Relaxed structures: Rb

The crystal structure of Rb was changed from bcc to I4/mmm or hcp. The composition was held, and the atoms and the lattice relaxed within each structure's symmetry.

Rb (I4/mmm), relaxed in PBEsol (Quantum ESPRESSO):
{"group": "I4/mmm", "cell": {"a": 5.641, "c": 5.417}, "sites": [["Rb", "2a", 0, 0, 0]]}

Rb (I4/mmm), relaxed in PBEsol+D3(BJ) (GPAW):
{"group": "I4/mmm", "cell": {"a": 5.45, "c": 5.303}, "sites": [["Rb", "2a", 0, 0, 0]]}

Rb (P63/mmc), relaxed in PBEsol (Quantum ESPRESSO):
{"group": "P6_3/mmc", "cell": {"a": 4.997, "c": 8.02}, "sites": [["Rb", "2c", "1/3", "2/3", 0.25]]}

Rb (P63/mmc), relaxed in PBEsol+D3(BJ) (GPAW):
{"group": "P6_3/mmc", "cell": {"a": 4.851, "c": 7.789}, "sites": [["Rb", "2c", "1/3", "2/3", 0.25]]}
